Relaxed structures: PtAl

In PtAl, every Pt atom was replaced by Rh or Ir. Each began in the structure of PtAl, and the atoms and the lattice relaxed within its symmetry.

PtAl (P213), relaxed in r2SCAN (our DFT code):
{"group": "P2_13", "cell": {"a": 4.878}, "sites": [["Al", "4a", 0.0941, 0.5941, 0.9059], ["Pt", "4a", 0.0951, 0.0951, 0.0951]]}

PtAl (P213), relaxed in BEEF-vdW (VASP):
{"group": "P2_13", "cell": {"a": 4.93}, "sites": [["Al", "4a", 0.0944, 0.5944, 0.9056], ["Pt", "4a", 0.0948, 0.0948, 0.0948]]}

PtAl (P213), relaxed in SCAN (VASP):
{"group": "P2_13", "cell": {"a": 4.833}, "sites": [["Al", "4a", 0.0948, 0.5948, 0.9052], ["Pt", "4a", 0.0972, 0.0972, 0.0972]]}

RhAl (P213), relaxed in BEEF-vdW (VASP):
{"group": "P2_13", "cell": {"a": 4.839}, "sites": [["Al", "4a", 0.0937, 0.5937, 0.9063], ["Rh", "4a", 0.1038, 0.1038, 0.1038]]}

IrAl (P213), relaxed in r2SCAN (our DFT code):
{"group": "P2_13", "cell": {"a": 4.82}, "sites": [["Al", "4a", 0.0931, 0.5931, 0.9069], ["Ir", "4a", 0.1082, 0.1082, 0.1082]]}

IrAl (P213), relaxed in PBEsol (our DFT code):
{"group": "P2_13", "cell": {"a": 4.811}, "sites": [["Al", "4a", 0.0934, 0.5934, 0.9066], ["Ir", "4a", 0.1078, 0.1078, 0.1078]]}

IrAl (P213), relaxed in BEEF-vdW (VASP):
{"group": "P2_13", "cell": {"a": 4.863}, "sites": [["Al", "4a", 0.0935, 0.5935, 0.9065], ["Ir", "4a", 0.1073, 0.1073, 0.1073]]}

IrAl (P213), relaxed in SCAN (VASP):
{"group": "P2_13", "cell": {"a": 4.776}, "sites": [["Al", "4a", 0.0937, 0.5937, 0.9063], ["Ir", "4a", 0.1072, 0.1072, 0.1072]]}

RhAl (P213), held on the lattice of PtAl, relaxed in r2SCAN (our DFT code):
{"group": "P2_13", "cell": {"a": 4.879}, "sites": [["Al", "4a", 0.0926, 0.5926, 0.9074], ["Rh", "4a", 0.1066, 0.1066, 0.1066]]}

RhAl (P213), held on the lattice of PtAl, relaxed in PBEsol (our DFT code):
{"group": "P2_13", "cell": {"a": 4.869}, "sites": [["Al", "4a", 0.0926, 0.5926, 0.9074], ["Rh", "4a", 0.1065, 0.1065, 0.1065]]}

RhAl (P213), held on the lattice of PtAl, relaxed in BEEF-vdW (VASP):
{"group": "P2_13", "cell": {"a": 4.93}, "sites": [["Al", "4a", 0.0929, 0.5929, 0.9071], ["Rh", "4a", 0.1055, 0.1055, 0.1055]]}
